Relaxed structures: InGaBi2

The amount of Zn in InGaBi2 was varied, by putting it in place of one Ga atom in cells of 32 and 16 atoms. In each cell the atoms and the lattice relaxed.

Zn substituting for Ga in InGaBi2 (P-4m2), 12.5% Zn, relaxed in PBEsol (VASP):
{"group": "I-42m", "cell": {"a": 13.48, "c": 9.62}, "sites": [["Bi", "8i", 0.1235, 0.1235, 0.8007], ["Bi", "8i", 0.1249, 0.1249, 0.3], ["Bi", "16j", 0.1253, 0.3746, 0.1989], ["Ga", "2b", 0, 0, 0.5], ["Ga", "4c", 0, 0.5, 0], ["Ga", "8i", 0.2494, 0.2494, 0.9987], ["In", "8f", 0, 0.2483, 0], ["In", "8g", 0, 0.25, 0.5], ["Zn", "2a", 0, 0, 0]]}

Zn substituting for Ga in InGaBi2 (P-4m2), 25% Zn, relaxed in PBEsol (VASP):
{"group": "I-4m2", "cell": {"a": 9.506, "c": 9.636}, "sites": [["Bi", "8i", 0, 0.2456, 0.2042], ["Bi", "8i", 0, 0.2518, 0.6968], ["Ga", "2b", 0, 0, 0.5], ["Ga", "4f", 0, 0.5, 0.0077], ["In", "8g", 0.2451, 0.2451, 0], ["Zn", "2a", 0, 0, 0]]}
